Relaxed structures from a DFT study of As on O's site in TiO2 (I41/amd)

They can include metastable forms and reference structures, such as a clean host or a free molecule. Learned potentials proposed many of the starting structures, and made any amorphous part.

A periodic cell (AsO47Ti24, charge -1), relaxed in r2SCAN:
72
Lattice="0 0 9.58 -7.5551 7.5551 0 -9.4438 -1.8888 4.79" pbc="T T T"
Ti -3.751 2.875 1.213
Ti -7.442 6.399 1.246
O -5.659 2.808 1.604
O -9.519 6.237 1.646
O -3.787 2.758 3.209
O -7.551 2.901 3.159
O -7.515 6.476 3.219
O -11.351 6.705 3.203
Ti -9.455 6.583 3.54
Ti -5.68 -0.932 3.573
Ti -9.44 2.817 3.563
Ti -5.67 2.829 3.58
O -1.83 0.959 3.939
O -5.72 0.949 4
O -9.296 0.994 3.99
O -13.182 4.728 3.969
O -5.588 4.703 3.995
O -9.47 4.758 3.998
O -13.345 2.866 5.549
O -9.472 2.953 5.524
O -5.653 -0.946 5.565
O -5.699 2.823 5.578
O -9.483 6.642 5.557
As -10.273 -0.938 5.839
Ti -1.848 0.974 5.938
Ti -5.609 0.936 5.976
Ti -13.184 4.731 5.968
Ti -5.65 4.692 5.979
Ti -9.437 4.807 5.971
Ti -9.331 1.166 6.059
O -7.511 0.929 6.404
O -3.775 0.98 6.367
O -11.33 4.734 6.392
O -15.075 4.758 6.395
O -7.551 4.752 6.366
O -11.403 1.351 6.452
O -1.905 0.931 7.872
O -5.652 4.67 7.949
O -5.629 0.894 7.976
O -9.413 1.063 8.014
O -13.208 4.732 7.958
O -9.44 4.722 7.973
Ti -7.52 0.933 8.39
Ti -3.746 0.947 8.384
Ti -11.332 0.963 8.36
Ti -15.094 4.723 8.405
Ti -11.336 4.72 8.387
Ti -7.551 4.724 8.351
O -7.571 -0.965 8.78
O -7.467 2.787 8.759
O -3.75 2.827 8.804
O -11.341 2.854 8.8
O -11.3 6.614 8.805
O -7.41 6.555 8.78
O -11.351 0.956 10.346
O -7.599 4.599 10.308
O -7.55 0.909 10.37
O -3.651 0.95 10.4
O -15.08 4.701 10.375
O -11.459 4.699 10.358
Ti -7.567 -0.979 10.796
Ti -11.333 2.838 10.77
Ti -7.54 2.765 10.765
Ti -11.323 6.584 10.791
O -9.44 -0.947 11.122
O -5.664 -0.929 11.175
O -13.223 2.794 11.182
O -9.452 2.815 11.156
O -7.55 -0.971 12.751
O -11.334 2.815 12.764
Ti -9.465 -0.945 13.212
Ti -13.225 2.832 13.162

A periodic cell (AsO47Ti24, charge +1), relaxed in r2SCAN:
72
Lattice="0 0 9.58 -7.5551 7.5551 0 -9.4438 -1.8888 4.79" pbc="T T T"
As -1.086 0.906 0.873
Ti -3.796 2.908 1.231
Ti -7.357 6.391 1.219
O -9.356 6.865 1.535
O -5.69 2.912 1.623
O -11.287 6.586 3.139
O -7.576 2.722 3.201
O -3.818 2.767 3.219
O -7.509 6.503 3.177
Ti -5.649 -0.953 3.583
Ti -9.45 2.705 3.622
Ti -5.693 2.819 3.602
Ti -9.413 6.56 3.604
O -1.863 0.981 3.917
O -9.42 4.697 3.937
O -5.656 0.923 3.993
O -13.167 4.725 3.978
O -5.629 4.703 3.995
O -9.472 0.791 4.225
O -13.365 2.875 5.547
O -9.453 6.626 5.503
O -5.624 -0.95 5.562
O -5.73 2.824 5.582
O -9.36 2.913 5.57
Ti -1.919 1.015 5.89
Ti -5.651 0.93 5.967
Ti -13.142 4.731 5.973
Ti -5.632 4.694 5.988
Ti -9.408 4.793 5.965
Ti -9.41 1.184 6.206
O -3.802 1.017 6.335
O -7.559 0.877 6.427
O -11.293 4.716 6.389
O -15.042 4.818 6.393
O -7.535 4.777 6.384
O -11.417 1.416 6.522
O -1.923 0.746 7.77
O -9.419 4.746 7.949
O -5.628 0.93 7.966
O -5.64 4.609 7.956
O -13.182 4.711 7.971
O -9.439 1.001 8.082
Ti -7.487 0.903 8.399
Ti -11.393 1 8.404
Ti -3.738 0.972 8.355
Ti -15.065 4.703 8.411
Ti -11.303 4.747 8.397
Ti -7.54 4.651 8.35
O -7.543 -0.969 8.782
O -7.511 2.79 8.777
O -3.663 2.832 8.804
O -7.34 6.531 8.784
O -11.342 6.635 8.803
O -11.335 2.896 8.854
O -7.704 4.624 10.349
O -7.49 0.91 10.372
O -11.382 0.98 10.383
O -3.821 0.996 10.396
O -15.09 4.705 10.371
O -11.199 4.767 10.41
Ti -7.568 -0.972 10.767
Ti -7.561 2.755 10.792
Ti -11.303 2.888 10.804
Ti -11.403 6.652 10.767
O -9.438 -0.912 11.106
O -5.655 -0.948 11.162
O -9.44 2.71 11.22
O -13.196 2.887 11.183
O -7.535 -0.964 12.738
O -11.312 2.802 12.802
Ti -9.444 -1.1 13.064
Ti -13.214 2.829 13.164

A periodic cell (AsO47Ti24, charge +3), relaxed in r2SCAN:
72
Lattice="0 0 9.58 -7.5551 7.5551 0 -9.4438 -1.8888 4.79" pbc="T T T"
As -1.351 0.957 0.839
Ti -3.926 2.86 1.188
Ti -7.366 6.383 1.296
O -5.712 2.876 1.601
O -9.413 6.935 1.56
O -3.764 2.894 3.14
O -11.307 6.543 3.138
O -7.567 2.763 3.203
O -7.536 6.538 3.198
Ti -5.67 -0.971 3.607
Ti -9.458 2.83 3.6
Ti -5.68 2.84 3.617
Ti -9.443 6.602 3.632
O -1.87 0.961 3.92
O -5.615 0.936 3.971
O -13.192 4.704 4.004
O -9.411 4.703 3.974
O -5.649 4.715 4.014
O -9.447 0.858 4.155
O -9.453 6.63 5.531
O -5.646 -0.962 5.558
O -13.136 2.817 5.598
O -5.732 2.826 5.58
O -9.464 2.902 5.614
Ti -5.632 0.923 5.932
Ti -1.943 0.984 5.905
Ti -13.127 4.715 5.983
Ti -5.654 4.697 6.002
Ti -9.403 4.798 6.013
Ti -9.278 1.165 6.106
O -3.811 0.972 6.317
O -11.307 0.648 6.352
O -7.529 0.822 6.392
O -15.04 4.734 6.397
O -11.289 4.766 6.405
O -7.539 4.772 6.423
O -1.943 0.88 7.763
O -5.662 0.954 7.948
O -9.438 1.048 8.005
O -13.189 4.719 7.985
O -5.662 4.74 8.002
O -9.412 4.782 7.98
Ti -3.796 0.953 8.335
Ti -7.509 0.927 8.413
Ti -11.352 0.984 8.442
Ti -15.048 4.714 8.428
Ti -7.538 4.713 8.397
Ti -11.302 4.752 8.39
O -7.564 -0.953 8.78
O -7.531 2.846 8.791
O -3.765 2.823 8.783
O -11.312 2.868 8.788
O -11.332 6.632 8.791
O -7.518 6.706 8.95
O -11.374 0.967 10.342
O -7.533 0.921 10.36
O -3.879 0.954 10.37
O -15.097 4.71 10.379
O -11.249 4.744 10.392
O -7.647 4.66 10.412
Ti -7.567 -0.985 10.759
Ti -7.61 2.745 10.797
Ti -11.343 2.878 10.786
Ti -11.458 6.614 10.765
O -9.444 -0.91 11.133
O -5.688 -0.952 11.169
O -13.215 2.844 11.188
O -9.457 2.762 11.209
O -7.556 -0.965 12.749
O -11.322 2.804 12.77
Ti -9.458 -0.937 13.033
Ti -13.208 2.823 13.173

A periodic cell (AsO47Ti24, atomic moments summing to 0.8 μB), relaxed in r2SCAN:
72
Lattice="0 0 9.58 -7.5551 7.5551 0 -9.4438 -1.8888 4.79" pbc="T T T"
As -1.124 0.94 0.986
Ti -3.741 2.938 1.221
Ti -7.528 6.407 1.242
O -5.63 2.665 1.59
O -9.485 6.155 1.664
O -7.539 2.904 3.145
O -3.783 2.781 3.212
O -7.541 6.517 3.23
O -11.334 6.694 3.186
Ti -5.65 -0.923 3.574
Ti -9.422 2.825 3.562
Ti -5.663 2.816 3.581
Ti -9.447 6.575 3.586
O -5.723 0.945 4.006
O -9.277 0.969 4
O -1.866 0.958 3.961
O -13.178 4.718 3.959
O -9.492 4.737 4.018
O -5.613 4.705 3.984
O -5.622 -0.947 5.554
O -5.735 2.818 5.58
O -13.391 2.869 5.563
O -9.402 2.929 5.55
O -9.484 6.63 5.57
Ti -1.843 0.963 5.934
Ti -5.693 0.948 5.985
Ti -9.429 1.134 6.031
Ti -5.658 4.706 5.97
Ti -13.23 4.757 5.968
Ti -9.45 4.782 5.995
O -7.574 0.817 6.384
O -3.788 0.976 6.368
O -11.346 4.707 6.398
O -7.551 4.781 6.38
O -15.128 4.851 6.387
O -11.391 1.416 6.464
O -1.895 0.942 7.874
O -13.228 4.723 7.945
O -5.652 4.671 7.944
O -5.667 0.928 7.967
O -9.444 1.015 8.004
O -9.451 4.768 7.994
Ti -3.753 0.962 8.283
Ti -7.559 0.931 8.378
Ti -11.332 0.976 8.389
Ti -15.106 4.723 8.39
Ti -11.351 4.73 8.372
Ti -7.54 4.727 8.351
O -7.528 2.8 8.743
O -7.558 -0.965 8.787
O -3.802 2.792 8.845
O -11.334 2.87 8.817
O -7.409 6.581 8.811
O -11.358 6.657 8.827
O -7.482 4.608 10.327
O -7.607 0.914 10.355
O -3.034 0.948 10.432
O -11.322 0.958 10.36
O -15.037 4.707 10.372
O -11.478 4.711 10.371
Ti -7.514 -0.967 10.776
Ti -11.327 2.833 10.786
Ti -7.524 2.763 10.76
Ti -11.29 6.534 10.783
O -9.425 -0.975 11.135
O -5.625 -0.805 11.149
O -13.219 2.768 11.188
O -9.443 2.857 11.17
O -7.522 -0.988 12.738
O -11.33 2.775 12.784
Ti -9.437 -0.943 13.134
Ti -13.23 2.836 13.154

A periodic cell (AsO47Ti24, charge +2, atomic moments summing to 0.8 μB), relaxed in r2SCAN:
72
Lattice="0 0 9.58 -7.5551 7.5551 0 -9.4438 -1.8888 4.79" pbc="T T T"
As -1.336 0.857 0.917
Ti -3.796 2.971 1.221
Ti -7.346 6.335 1.229
O -9.348 6.715 1.532
O -5.663 2.715 1.601
O -11.28 6.598 3.134
O -7.572 2.724 3.189
O -3.807 2.81 3.214
O -7.522 6.525 3.19
Ti -5.639 -0.936 3.579
Ti -9.443 2.811 3.609
Ti -5.685 2.81 3.597
Ti -9.413 6.598 3.628
O -1.892 0.967 3.931
O -5.655 0.929 4.003
O -13.151 4.729 3.966
O -9.438 4.695 3.952
O -5.653 4.699 3.982
O -9.477 0.766 4.229
O -9.475 6.629 5.535
O -5.61 -0.941 5.554
O -5.75 2.821 5.582
O -13.397 2.891 5.553
O -9.351 2.92 5.583
Ti -1.898 0.99 5.925
Ti -5.713 0.939 5.97
Ti -5.644 4.694 5.973
Ti -13.157 4.759 5.967
Ti -9.414 4.792 6.002
Ti -9.462 1.177 6.125
O -3.818 1.018 6.345
O -7.6 0.828 6.4
O -11.304 4.708 6.401
O -7.541 4.79 6.391
O -15.049 4.871 6.399
O -11.411 1.41 6.475
O -1.939 0.846 7.824
O -5.652 4.651 7.944
O -5.683 0.93 7.966
O -9.474 0.963 8.034
O -13.189 4.706 7.967
O -9.426 4.788 7.971
Ti -3.797 0.997 8.269
Ti -7.561 0.893 8.378
Ti -11.388 1.007 8.405
Ti -15.068 4.713 8.414
Ti -7.529 4.653 8.352
Ti -11.323 4.758 8.385
O -7.553 -0.975 8.787
O -7.553 2.786 8.76
O -3.807 2.827 8.814
O -7.367 6.548 8.836
O -11.399 6.667 8.819
O -11.324 2.895 8.851
O -7.606 0.893 10.355
O -11.352 0.968 10.375
O -3.259 1.024 10.39
O -7.559 4.583 10.371
O -15.045 4.707 10.374
O -11.265 4.763 10.419
Ti -7.565 -0.982 10.781
Ti -7.554 2.708 10.789
Ti -11.31 2.838 10.803
Ti -11.394 6.569 10.761
O -9.449 -0.971 11.127
O -5.638 -0.803 11.14
O -9.447 2.79 11.219
O -13.203 2.851 11.18
O -7.521 -0.98 12.737
O -11.321 2.749 12.808
Ti -9.458 -1.069 13.088
Ti -13.226 2.844 13.148

A periodic cell (AsO47Ti24, charge +5), relaxed in r2SCAN:
72
Lattice="0 0 9.58 -7.5551 7.5551 0 -9.4438 -1.8888 4.79" pbc="T T T"
Ti -3.786 2.837 1.155
Ti -7.54 6.321 1.195
O -5.67 2.825 1.593
O -9.398 6.656 1.596
O -7.576 2.711 3.157
O -3.796 2.763 3.173
O -7.551 6.566 3.24
O -11.343 6.677 3.152
Ti -9.468 2.797 3.509
Ti -5.668 -0.982 3.553
Ti -5.691 2.75 3.577
Ti -9.561 6.455 3.552
O -1.53 0.949 3.836
O -9.437 4.667 3.916
O -5.682 0.909 3.973
O -13.16 4.717 3.964
O -5.659 4.656 3.963
O -9.447 0.786 4.161
O -5.718 -0.968 5.528
O -9.535 6.653 5.48
O -13.232 2.832 5.565
O -5.734 2.814 5.575
O -9.425 2.935 5.562
Ti -5.697 0.894 5.926
Ti -13.212 4.715 5.943
Ti -1.967 0.995 5.962
Ti -9.464 1.229 5.99
Ti -5.646 4.669 5.979
Ti -9.465 4.844 6.005
O -3.81 0.953 6.322
O -7.602 0.902 6.388
O -11.315 0.955 6.391
O -15.132 4.711 6.393
O -11.329 4.738 6.378
O -7.549 4.83 6.375
As -9.443 -0.944 7.701
O -5.66 0.865 7.944
O -1.903 0.967 7.872
O -9.425 4.824 7.944
O -9.449 0.988 8.032
O -13.204 4.794 7.962
O -5.672 4.793 7.959
Ti -3.784 0.981 8.346
Ti -7.438 1.11 8.343
Ti -7.533 4.761 8.299
Ti -11.46 1.119 8.373
Ti -14.982 4.542 8.37
Ti -11.311 4.803 8.367
O -7.913 -0.95 8.625
O -7.538 2.892 8.707
O -3.822 2.838 8.754
O -11.338 2.897 8.755
O -11.297 6.643 8.763
O -7.55 6.771 8.949
O -11.423 0.937 10.29
O -7.47 0.9 10.268
O -3.75 0.963 10.321
O -15.026 4.726 10.289
O -7.586 4.617 10.351
O -11.279 4.736 10.365
Ti -11.305 6.657 10.72
Ti -7.48 -1 10.756
Ti -7.528 2.711 10.798
Ti -11.349 2.884 10.769
O -9.445 -0.936 11.104
O -5.639 -0.948 11.109
O -9.445 2.734 11.165
O -13.22 2.831 11.166
O -7.548 -0.981 12.667
O -11.325 2.761 12.748
Ti -9.449 -0.94 12.944
Ti -13.221 2.832 13.157

A periodic cell (AsO47Ti24, charge +4, atomic moments summing to 0.7 μB), relaxed in r2SCAN:
72
Lattice="0 0 9.58 -7.5551 7.5551 0 -9.4438 -1.8888 4.79" pbc="T T T"
As -1.622 0.956 0.823
Ti -3.917 2.942 1.194
Ti -7.383 6.349 1.28
O -9.383 6.84 1.545
O -5.688 2.739 1.579
O -3.766 2.893 3.143
O -11.303 6.563 3.132
O -7.561 2.779 3.185
O -7.543 6.545 3.197
Ti -5.648 -0.963 3.599
Ti -5.684 2.836 3.611
Ti -9.453 2.861 3.582
Ti -9.43 6.612 3.64
O -5.63 0.94 3.98
O -1.879 0.963 3.957
O -13.185 4.71 3.993
O -9.438 4.716 3.975
O -5.656 4.711 4.002
O -9.43 0.862 4.152
O -5.627 -0.952 5.552
O -13.181 2.838 5.603
O -5.749 2.825 5.577
O -9.416 2.919 5.612
O -9.463 6.64 5.552
Ti -5.693 0.939 5.92
Ti -1.924 0.973 5.959
Ti -5.666 4.707 5.996
Ti -13.151 4.754 5.98
Ti -9.413 4.814 6.023
Ti -9.314 1.19 6.061
O -11.297 0.744 6.335
O -3.824 0.967 6.335
O -7.566 0.775 6.373
O -11.299 4.745 6.405
O -15.058 4.782 6.395
O -7.546 4.776 6.419
O -1.955 0.928 7.874
O -5.714 0.966 7.947
O -9.46 1.025 7.98
O -13.201 4.706 7.973
O -9.423 4.816 7.989
O -5.67 4.753 7.992
Ti -3.874 0.956 8.256
Ti -7.576 0.904 8.405
Ti -11.363 0.984 8.445
Ti -15.058 4.708 8.416
Ti -11.32 4.747 8.37
Ti -7.538 4.689 8.383
O -7.572 -0.964 8.788
O -7.568 2.834 8.775
O -3.852 2.817 8.802
O -11.315 2.862 8.799
O -11.411 6.638 8.8
O -7.519 6.708 8.973
O -7.606 0.905 10.354
O -3.47 0.947 10.361
O -11.363 0.954 10.36
O -7.548 4.631 10.412
O -15.072 4.709 10.38
O -11.27 4.726 10.4
Ti -7.563 -0.994 10.765
Ti -7.606 2.717 10.786
Ti -11.344 2.835 10.793
Ti -11.445 6.519 10.769
O -5.667 -0.852 11.145
O -9.451 -0.947 11.17
O -13.219 2.825 11.191
O -9.457 2.8 11.204
O -7.536 -0.974 12.748
O -11.326 2.768 12.779
Ti -9.427 -0.942 13.066
Ti -13.221 2.826 13.154

A periodic cell (AsO47Ti24, charge +7), relaxed in r2SCAN:
72
Lattice="0 0 9.58 -7.5551 7.5551 0 -9.4438 -1.8888 4.79" pbc="T T T"
Ti -3.836 2.855 1.138
Ti -7.489 6.418 1.179
O -5.693 2.85 1.562
O -9.337 6.675 1.632
O -7.606 2.672 3.135
O -3.856 2.808 3.161
O -11.346 6.66 3.169
O -7.538 6.895 3.355
Ti -9.479 2.824 3.511
Ti -5.658 -0.985 3.587
Ti -5.747 2.779 3.563
Ti -9.607 6.445 3.554
O -1.781 0.943 3.892
O -13.179 4.718 3.947
O -9.37 4.656 3.899
O -5.761 4.681 3.932
O -5.74 0.911 3.956
O -9.461 0.629 4.189
O -5.742 -0.972 5.519
O -5.767 2.82 5.547
O -9.555 6.617 5.481
O -13.231 2.831 5.551
O -9.431 2.85 5.551
Ti -5.818 0.913 5.876
Ti -2.228 0.984 5.907
Ti -13.164 4.697 5.923
Ti -9.506 1.135 5.976
Ti -5.653 4.69 5.962
Ti -9.44 4.806 5.985
O -3.941 0.939 6.312
O -11.307 4.709 6.347
O -11.319 0.942 6.419
O -7.659 0.875 6.428
O -15.125 4.732 6.419
O -7.541 4.84 6.367
O -1.877 0.964 7.737
O -13.148 4.748 7.949
O -9.402 4.856 7.921
O -5.651 0.905 7.961
O -5.678 4.782 7.953
O -9.467 0.654 8.146
Ti -7.388 1.115 8.346
Ti -7.521 4.733 8.299
Ti -3.787 0.989 8.381
Ti -11.549 1.12 8.352
Ti -14.901 4.544 8.352
Ti -11.259 4.779 8.356
O -7.667 -0.938 8.686
O -3.797 2.84 8.741
O -11.243 2.875 8.721
O -7.633 2.897 8.698
O -11.241 6.649 8.745
As -9.447 -0.949 8.86
O -7.538 6.91 8.962
O -11.48 0.947 10.282
O -7.446 0.932 10.274
O -3.722 0.966 10.311
O -14.965 4.718 10.281
O -11.24 4.734 10.334
O -7.561 4.704 10.342
O -9.44 -0.945 10.623
Ti -7.217 -0.988 10.708
Ti -11.35 2.86 10.748
Ti -11.183 6.643 10.671
Ti -7.56 2.749 10.775
O -5.502 -0.952 11.103
O -9.456 2.736 11.156
O -13.222 2.837 11.156
O -7.569 -0.966 12.536
O -11.319 2.754 12.739
Ti -9.448 -0.943 12.81
Ti -13.218 2.833 13.126

A periodic cell (AsO47Ti24, charge +6, atomic moments summing to 0.7 μB), relaxed in r2SCAN:
72
Lattice="0 0 9.58 -7.5551 7.5551 0 -9.4438 -1.8888 4.79" pbc="T T T"
Ti -3.798 2.84 1.145
Ti -7.533 6.319 1.167
O -5.676 2.817 1.579
O -9.373 6.7 1.601
O -7.585 2.692 3.147
O -11.351 6.658 3.142
O -3.822 2.8 3.167
O -7.549 6.66 3.263
Ti -9.475 2.791 3.497
Ti -9.598 6.436 3.547
Ti -5.67 -0.986 3.559
Ti -5.716 2.747 3.572
O -1.598 0.953 3.861
O -9.408 4.665 3.899
O -5.709 4.659 3.949
O -5.678 0.907 3.967
O -13.172 4.714 3.962
O -9.455 0.783 4.159
O -5.713 -0.969 5.528
O -9.538 6.653 5.467
O -13.23 2.831 5.562
O -5.749 2.811 5.567
O -9.418 2.934 5.561
Ti -5.704 0.891 5.912
Ti -13.201 4.71 5.932
Ti -1.995 0.996 5.978
Ti -9.468 1.233 5.968
Ti -5.648 4.664 5.975
Ti -9.459 4.846 6.002
O -3.821 0.951 6.322
O -11.302 0.92 6.404
O -7.622 0.86 6.398
O -15.144 4.745 6.406
O -11.323 4.742 6.364
O -7.545 4.84 6.373
As -9.447 -0.946 7.942
O -5.65 0.885 7.936
O -1.902 0.963 7.878
O -9.418 4.844 7.934
O -13.18 4.761 7.957
O -5.673 4.774 7.954
O -9.453 0.895 8.055
Ti -7.4 1.124 8.345
Ti -7.527 4.768 8.29
Ti -3.778 0.986 8.353
Ti -11.51 1.135 8.375
Ti -14.934 4.528 8.374
Ti -11.288 4.807 8.361
O -7.85 -0.95 8.651
O -11.286 2.895 8.739
O -7.583 2.893 8.694
O -3.808 2.841 8.751
O -11.301 6.647 8.757
O -7.539 6.774 8.941
O -11.436 0.939 10.286
O -7.466 0.897 10.261
O -3.755 0.964 10.321
O -15.016 4.726 10.285
O -7.583 4.617 10.354
O -11.261 4.738 10.354
Ti -11.296 6.66 10.704
Ti -7.451 -1.002 10.776
Ti -7.536 2.707 10.792
Ti -11.35 2.886 10.764
O -9.444 -0.935 11.085
O -5.625 -0.949 11.108
O -9.45 2.723 11.161
O -13.221 2.833 11.155
O -7.546 -0.977 12.674
O -11.326 2.775 12.742
Ti -9.447 -0.936 12.917
Ti -13.221 2.833 13.146

A periodic cell (AsO47Ti24, charge +7), relaxed in r2SCAN:
72
Lattice="0 0 9.58 -7.5551 7.5551 0 -9.4438 -1.8888 4.79" pbc="T T T"
Ti -3.924 2.837 1.195
Ti -7.752 6.423 1.192
O -9.506 6.725 1.549
O -5.759 2.839 1.637
O -7.547 6.598 3.086
O -7.678 2.622 3.188
O -3.86 2.844 3.202
O -11.276 6.695 3.167
Ti -5.479 -0.93 3.526
Ti -9.513 3.14 3.499
Ti -5.784 2.799 3.576
Ti -9.391 6.776 3.606
O -7.622 -0.808 3.77
O -5.765 4.702 3.947
O -9.451 4.852 3.95
O -5.587 0.95 4.045
O -1.787 1.042 4.003
O -13.126 4.767 3.998
O -9.46 2.796 5.404
As -7.599 -0.835 5.499
O -9.426 -0.712 5.466
O -5.818 -0.906 5.64
O -13.368 2.846 5.591
O -5.714 2.873 5.601
O -9.367 6.674 5.571
Ti -1.836 1.053 5.946
Ti -5.443 1.115 5.976
Ti -13.066 4.603 5.953
Ti -5.659 4.746 5.991
Ti -9.405 4.821 5.984
O -7.583 0.734 6.246
Ti -9.673 1.158 6.194
O -15.209 5.114 6.154
O -11.306 4.758 6.338
O -3.688 0.92 6.375
O -11.446 0.976 6.394
O -7.569 4.692 6.374
O -5.686 1.013 7.907
O -13.287 4.701 7.873
O -9.478 4.688 7.933
O -9.453 1.146 7.978
O -1.885 1.173 8.004
O -5.698 4.832 7.951
Ti -7.562 4.64 8.314
Ti -7.531 1.013 8.414
Ti -3.813 1.018 8.419
Ti -11.51 1.057 8.422
Ti -15.106 4.629 8.389
Ti -11.347 4.764 8.377
O -7.568 -0.923 8.712
O -7.511 2.843 8.774
O -11.414 2.893 8.784
O -3.859 2.879 8.796
O -7.722 6.555 8.782
O -11.327 6.658 8.759
O -7.618 0.946 10.315
O -15.115 4.722 10.282
O -11.338 1.003 10.374
O -3.912 0.971 10.35
O -7.533 4.694 10.395
O -11.431 4.782 10.35
Ti -7.543 -0.947 10.559
Ti -11.373 6.636 10.697
Ti -7.63 2.793 10.807
Ti -11.375 2.897 10.773
O -9.489 2.997 11.127
O -9.334 -0.967 11.249
O -13.249 2.864 11.185
O -5.78 -0.92 11.264
O -11.335 2.741 12.767
Ti -9.611 -1.184 13.074
Ti -13.251 2.856 13.142

A periodic cell (AsO47Ti24, charge +1), relaxed in r2SCAN:
72
Lattice="0 0 9.58 -7.5551 7.5551 0 -9.4438 -1.8888 4.79" pbc="T T T"
Ti -3.885 2.874 1.171
As -1.593 0.566 1.333
Ti -7.356 6.3 1.262
O -9.325 6.111 1.502
O -5.706 2.898 1.651
O -11.266 6.671 3.125
O -7.575 2.753 3.208
O -3.77 2.884 3.151
O -7.451 6.484 3.221
Ti -5.613 -0.931 3.543
Ti -9.364 6.788 3.475
Ti -5.669 2.845 3.606
Ti -9.435 3.003 3.572
O -5.625 0.959 3.967
O -13.135 4.745 3.974
O -5.593 4.725 4.007
O -9.416 4.767 3.971
O -1.931 1.068 4.098
O -9.42 0.751 4.199
O -5.61 -0.926 5.548
O -9.405 6.697 5.528
O -5.731 2.836 5.581
O -13.237 2.867 5.571
O -9.445 2.932 5.586
Ti -5.668 0.934 5.942
Ti -1.919 1.041 6.007
Ti -9.417 1.194 6
Ti -5.633 4.712 5.978
Ti -13.132 4.759 5.962
Ti -9.409 4.913 5.975
O -11.345 0.832 6.335
O -7.593 0.846 6.359
O -3.806 1.02 6.359
O -11.281 4.777 6.378
O -7.528 4.765 6.38
O -15.032 4.855 6.394
O -5.71 0.957 7.916
O -1.924 0.956 7.945
O -9.476 0.947 7.956
O -13.165 4.741 7.958
O -5.642 4.713 7.963
O -9.399 4.831 7.964
Ti -7.581 0.901 8.348
Ti -7.522 4.668 8.343
Ti -11.358 1.019 8.419
Ti -3.849 1.002 8.357
Ti -15.032 4.739 8.418
Ti -11.3 4.786 8.394
O -7.605 2.797 8.744
O -7.548 -0.948 8.8
O -11.26 2.889 8.775
O -3.733 2.879 8.758
O -11.273 6.675 8.767
O -7.424 6.63 8.907
O -4.194 1.047 10.277
O -7.353 4.577 10.312
O -11.424 4.769 10.339
O -7.567 0.916 10.358
O -11.294 1.031 10.396
O -15.072 4.725 10.386
Ti -11.266 6.7 10.743
Ti -7.499 -0.972 10.816
Ti -7.572 2.725 10.782
Ti -11.322 2.921 10.773
O -9.436 -0.94 11.21
O -5.641 -0.94 11.172
O -13.2 2.844 11.18
O -9.422 2.957 11.18
O -7.526 -0.959 12.772
O -11.295 2.817 12.763
Ti -9.478 -1.013 13.096
Ti -13.194 2.86 13.154
